Relaxed structures: CsYIn2Cl6

In CsYIn2Cl6, a fraction x of the Cl atoms was replaced by Br. Every composition used one cell of 10 atoms with 6 of these sites, and the atoms and the lattice relaxed.

CsYIn2Cl6 (R3), relaxed in LDA (GPAW) (doubtful: it relaxed to a cell whose proportions differ from the given one's by over 8%):
{"group": "R3", "cell": {"a": 7.765, "c": 17.406}, "sites": [["Cl", "9b", 0.0763, 0.3595, 0.1032], ["Cl", "9b", 0.1044, 0.7115, 0.2788], ["Cs", "3a", 0, 0, 0.9734], ["In", "3a", 0, 0, 0.2072], ["In", "3a", 0, 0, 0.7353], ["Y", "3a", 0, 0, 0.5121]]}

CsYIn2Cl6 (R3), relaxed in vdW-DF-cx (Quantum ESPRESSO) (doubtful: it relaxed to a cell whose proportions differ from the given one's by over 8%):
{"group": "R3", "cell": {"a": 7.959, "c": 18.517}, "sites": [["Cl", "9b", 0.075, 0.366, 0.1065], ["Cl", "9b", 0.0985, 0.7025, 0.2736], ["Cs", "3a", 0, 0, 0.9826], ["In", "3a", 0, 0, 0.2081], ["In", "3a", 0, 0, 0.7299], ["Y", "3a", 0, 0, 0.5128]]}

CsYIn2Cl6 (R3), relaxed in r2SCAN (our DFT code):
{"group": "R3", "cell": {"a": 8.012, "c": 19.267}, "sites": [["Cl", "9b", 0.0761, 0.3685, 0.1091], ["Cl", "9b", 0.0957, 0.6975, 0.2707], ["Cs", "3a", 0, 0, 0.991], ["In", "3a", 0, 0, 0.2082], ["In", "3a", 0, 0, 0.7223], ["Y", "3a", 0, 0, 0.513]]}

CsYIn2Cl6 (R3), relaxed in MS1 (VASP):
{"group": "R3", "cell": {"a": 7.97, "c": 20.459}, "sites": [["Cl", "9b", 0.0662, 0.3732, 0.1137], ["Cl", "9b", 0.0873, 0.6912, 0.266], ["Cs", "3a", 0, 0, 0.9997], ["In", "3a", 0, 0, 0.2052], ["In", "3a", 0, 0, 0.7152], ["Y", "3a", 0, 0, 0.5146]]}

CsYIn2Cl6 (R3), relaxed in HSE06 (our DFT code):
{"group": "R3", "cell": {"a": 7.972, "c": 20.484}, "sites": [["Cl", "9b", 0.0705, 0.3701, 0.1141], ["Cl", "9b", 0.0843, 0.6824, 0.2654], ["Cs", "3a", 0, 0, 0.0007], ["In", "3a", 0, 0, 0.2071], ["In", "3a", 0, 0, 0.7134], ["Y", "3a", 0, 0, 0.5141]]}

CsYIn2Cl6 (R3), relaxed in HISS (our DFT code):
{"group": "R3", "cell": {"a": 7.942, "c": 20.291}, "sites": [["Cl", "9b", 0.0707, 0.3687, 0.1135], ["Cl", "9b", 0.0843, 0.682, 0.2658], ["Cs", "3a", 0, 0, 0.0008], ["In", "3a", 0, 0, 0.2071], ["In", "3a", 0, 0, 0.7143], ["Y", "3a", 0, 0, 0.5139]]}

CsYIn2BrCl5 (P1), relaxed in r2SCAN (our DFT code):
10
Lattice="4.6258 3.016 6.6955 -3.8064 1.9873 6.5463 -0.4707 -4.2013 6.3513" pbc="T T T"
In 0.139 0.436 4.156
Cs -0.418 -3.946 6.147
Br 2.45 0.859 8.521
Cl -0.938 -1.458 8.627
Cl -1.352 2.197 8.911
Y 0.186 0.406 10.103
Cl 1.235 -1.623 11.449
Cl 1.347 1.962 11.916
Cl -1.734 0.276 11.969
In 0.209 0.359 14.169

CsYIn2BrCl5 (P1), relaxed in HSE06 (our DFT code):
10
Lattice="4.3678 2.6298 6.919 -3.9504 2.0613 6.8644 -0.2857 -4.4337 6.7983" pbc="T T T"
In 0.107 0.215 4.317
Cs -0.221 -4.289 6.756
Br 2.304 0.528 8.99
Cl -0.964 -1.847 9.22
Cl -1.412 1.935 9.389
Y 0.059 0.122 10.623
Cl 1.155 -1.803 12.094
Cl -1.913 0.027 12.431
Cl 1.173 1.749 12.403
In 0.028 0.106 14.714

CsYIn2BrCl5 (P1), relaxed in HISS (our DFT code):
10
Lattice="4.406 2.6716 6.8643 -3.9143 2.0249 6.7918 -0.3181 -4.3521 6.7053" pbc="T T T"
In 0.104 0.241 4.281
Cs -0.261 -4.183 6.656
Br 2.314 0.596 8.863
Cl -0.959 -1.775 9.102
Cl -1.411 1.973 9.292
Y 0.089 0.175 10.505
Cl 1.189 -1.766 11.934
Cl -1.858 0.052 12.329
Cl 1.203 1.778 12.29
In 0.066 0.133 14.585

CsYIn2Br3Cl3 (P1), relaxed in MS1 (VASP):
10
Lattice="3.7356 2.2755 7.0739 -3.6942 2.6096 6.9323 0.304 -5.1861 7.1034" pbc="T T T"
In 0.321 -0.197 4.303
Cs 3.617 2.22 7.068
Br -0.883 1.775 9.247
Br -0.659 -2.364 9.319
Cl 2.525 0.031 9.732
Y 0.175 -0.22 10.932
Cl -2.078 -0.003 12.326
Cl 0.929 -1.973 12.757
Br 1.198 1.708 12.807
In 0.172 -0.078 15.136

CsYIn2Br3Cl3 (P1), relaxed in HSE06 (our DFT code):
10
Lattice="3.7418 2.2961 6.9798 -3.7758 2.6057 6.8884 0.2422 -5.2176 7.0367" pbc="T T T"
In 0.279 -0.301 4.371
Cs 3.629 2.251 6.986
Br -0.665 -2.355 9.177
Br -1.042 1.775 9.187
Cl 2.445 0.105 9.615
Y 0.106 -0.213 10.797
Cl -2.144 -0.127 12.195
Cl 0.929 -1.917 12.627
Br 1.042 1.739 12.662
In 0.114 -0.105 14.979

CsYIn2Br3Cl3 (P1), relaxed in HISS (our DFT code):
10
Lattice="3.6771 2.2686 6.9049 -3.7308 2.6068 6.8146 0.2568 -5.23 6.9748" pbc="T T T"
In 0.298 -0.29 4.336
Cs 3.571 2.216 6.91
Br -0.647 -2.379 9.066
Br -1.016 1.747 9.061
Cl 2.447 0.092 9.522
Y 0.104 -0.234 10.683
Cl -2.153 -0.139 12.054
Cl 0.903 -1.929 12.522
Br 1.022 1.704 12.555
In 0.077 -0.141 14.849

CsYIn2Br5Cl (P1), relaxed in HSE06 (our DFT code):
10
Lattice="4.1128 2.4323 7.1276 -4.0961 2.3309 7.152 -0.0795 -4.7585 7.1377" pbc="T T T"
In 0.019 0.072 4.365
Br -1.037 -2.12 9.557
Br 2.36 0.201 9.586
Br -1.36 1.926 9.612
Y 0.007 -0.035 11.082
Cl 0.897 -1.895 12.729
Br -2.197 0.105 12.878
Br 1.216 1.774 12.901
Cs 3.923 -2.315 14.236
In -0.081 -0.018 15.282

CsYIn2Br5Cl (P1), relaxed in HISS (our DFT code):
10
Lattice="4.0899 2.4276 7.0654 -4.0623 2.3148 7.0873 -0.0837 -4.7598 7.0815" pbc="T T T"
In 0.018 0.067 4.331
Br -1.02 -2.129 9.457
Br 2.361 0.207 9.497
Br -1.359 1.909 9.518
Y 0.009 -0.046 10.982
Cl 0.897 -1.901 12.624
Br -2.191 0.086 12.769
Br 1.205 1.753 12.805
Cs 3.902 -2.322 14.122
In -0.073 -0.035 15.164

CsYIn2Br6 (R3), relaxed in MS1 (VASP):
{"group": "R3", "cell": {"a": 8.26, "c": 21.737}, "sites": [["Br", "9b", 0.0556, 0.3744, 0.1144], ["Br", "9b", 0.0852, 0.7016, 0.267], ["Cs", "3a", 0, 0, 0.0019], ["In", "3a", 0, 0, 0.1988], ["In", "3a", 0, 0, 0.7122], ["Y", "3a", 0, 0, 0.5169]]}

CsYIn2Br6 (R3), relaxed in HISS (our DFT code):
{"group": "R3", "cell": {"a": 8.243, "c": 21.391}, "sites": [["Br", "9b", 0.0606, 0.3701, 0.1133], ["Br", "9b", 0.082, 0.6917, 0.2668], ["Cs", "3a", 0, 0, 0.0022], ["In", "3a", 0, 0, 0.2019], ["In", "3a", 0, 0, 0.7135], ["Y", "3a", 0, 0, 0.5159]]}

CsYIn2Br6 (R3), relaxed in LDA (SIESTA) (doubtful: it relaxed to a cell whose proportions differ from the given one's by over 8%):
{"group": "R3", "cell": {"a": 8.085, "c": 18.413}, "sites": [["Br", "9b", 0.0761, 0.359, 0.1019], ["Br", "9b", 0.1021, 0.7181, 0.2807], ["Cs", "3a", 0, 0, 0.9714], ["In", "3a", 0, 0, 0.2021], ["In", "3a", 0, 0, 0.7374], ["Y", "3a", 0, 0, 0.5152]]}
